Relaxed structures: Ge8S3Se4Te

One point defect at a time was put into Ge8S3Se4Te: S vacancy (site 2 of 3); Se-on-S antisite (site 3 of 3). The perfect cell has 32 atoms. Its lattice was held, and the atoms relaxed.

A neutral S vacancy (site 2 of 3) in Ge8S3Se4Te (Pm), 32-atom cell, relaxed in r2SCAN+rVV10:
31
Lattice="0 7.5432 0 -9.0392 0 -0.009 0.012 3.7716 10.9915" pbc="T T T"
Ge -4.002 1.696 1.42
Ge -8.488 1.81 1.372
Ge -8.565 5.675 1.357
Se -6.889 3.785 1.532
S -2.332 3.581 1.613
Ge -4.056 5.307 1.556
Se -6.753 7.476 1.726
S -2.583 7.334 1.897
S -4.76 2.121 3.716
Ge -5.594 4.398 3.67
Se -0.121 5.576 3.843
Se -0.045 1.832 3.887
Ge -1.904 3.758 3.933
Ge -1.799 7.449 4.153
Ge -6.567 8.151 4.216
Ge -2.553 5.635 6.845
Ge -2.567 9.422 6.809
Te -4.503 3.77 6.936
Te -4.484 7.519 6.924
Ge -7.341 5.635 6.96
Ge -7.377 9.413 6.952
S -8.906 3.747 7.214
S -8.918 7.535 7.224
Se -2.181 9.419 9.324
Se -2.14 5.643 9.36
Se -6.736 9.418 9.408
Se -6.771 5.63 9.458
Ge -0.447 3.745 9.586
Ge -0.459 7.553 9.591
Ge -5.029 3.767 9.655
Ge -5.05 7.534 9.684

A neutral S vacancy (site 2 of 3) in Ge8S3Se4Te (Pm), 32-atom cell, relaxed in rVV10:
31
Lattice="0 7.8312 0 -8.9335 0 -0.0021 0.0031 3.9156 11.2792" pbc="T T T"
Ge -8.433 5.848 1.431
Ge -3.907 1.749 1.474
Ge -8.354 1.915 1.455
S -2.209 3.75 1.592
Se -6.667 3.926 1.562
Se -6.595 7.746 1.647
Ge -3.873 5.588 1.716
S -2.368 7.687 1.924
S -4.608 2.114 3.851
Ge -5.501 4.407 3.9
Se -8.768 1.929 4.047
Ge -2.131 4.084 3.954
Se -0.072 5.77 3.989
Ge -6.512 8.309 4.196
Ge -1.646 7.81 4.274
Ge -2.541 9.762 6.996
Te -4.523 3.904 7.068
Ge -2.534 5.852 7.061
Te -4.508 7.796 7.058
Ge -7.348 5.849 7.153
Ge -7.349 9.789 7.172
S -8.926 3.894 7.435
S -0.002 7.822 7.405
Se -2.276 9.778 9.598
Se -6.766 5.858 9.711
Se -2.236 5.856 9.65
Se -6.744 9.776 9.699
Ge -0.51 7.839 9.827
Ge -5.01 3.914 9.863
Ge -0.504 3.884 9.855
Ge -5 7.821 9.872

A neutral Se-on-S antisite (site 3 of 3) in Ge8S3Se4Te (Pm), 32-atom cell, relaxed in r2SCAN+rVV10:
32
Lattice="0 7.5432 0 -9.0392 0 -0.009 0.012 3.7716 10.9915" pbc="T T T"
Ge -8.541 1.892 1.377
Ge -3.992 1.945 1.392
Ge -3.992 5.599 1.392
Ge -8.541 5.651 1.377
Se -6.827 3.772 1.601
Se -6.841 7.543 1.592
Se -2.32 7.543 1.631
S -2.399 3.772 1.715
S -4.601 1.886 3.732
S -4.601 5.657 3.732
Se -0.073 1.901 3.88
Se -0.073 5.642 3.88
Ge -6.155 3.772 4.077
Ge -1.811 3.772 4.073
Ge -6.151 7.543 4.061
Ge -1.765 7.543 4.115
Ge -2.564 5.659 6.839
Ge -2.564 9.428 6.839
Ge -7.395 5.656 6.926
Ge -7.395 9.43 6.926
Te -4.486 3.772 6.998
Te -4.488 7.543 6.99
S -8.942 3.772 7.227
S -8.939 7.543 7.226
Se -2.157 5.661 9.349
Se -2.157 9.425 9.349
Se -6.788 5.658 9.417
Se -6.788 9.428 9.417
Ge -0.454 3.772 9.606
Ge -0.453 7.543 9.606
Ge -5.093 3.772 9.691
Ge -5.089 7.543 9.686

A neutral Se-on-S antisite (site 3 of 3) in Ge8S3Se4Te (Pm), 32-atom cell, relaxed in rVV10:
32
Lattice="0 7.8312 0 -8.9335 0 -0.0021 0.0031 3.9156 11.2792" pbc="T T T"
Ge -8.419 1.961 1.449
Ge -8.419 5.871 1.449
Ge -3.898 2.026 1.464
Ge -3.898 5.805 1.464
Se -6.661 3.916 1.585
Se -6.674 7.831 1.573
Se -2.19 7.831 1.66
S -2.262 3.916 1.756
S -4.458 1.959 3.857
S -4.458 5.872 3.857
Se -8.895 1.971 4.034
Se -8.895 5.86 4.034
Ge -6.056 3.916 4.137
Ge -6.049 7.831 4.118
Ge -1.744 3.916 4.179
Ge -1.701 7.831 4.22
Ge -2.567 5.875 7.033
Ge -2.567 9.787 7.033
Te -4.528 3.916 7.141
Ge -7.375 5.873 7.138
Te -4.533 7.831 7.133
Ge -7.375 9.789 7.138
S -0.019 3.916 7.408
S -0.015 7.831 7.42
Se -2.257 5.876 9.62
Se -2.257 9.787 9.62
Se -6.791 5.874 9.697
Se -6.791 9.789 9.697
Ge -0.511 3.916 9.839
Ge -5.056 3.916 9.92
Ge -5.054 7.831 9.911
Ge -0.515 7.831 9.852
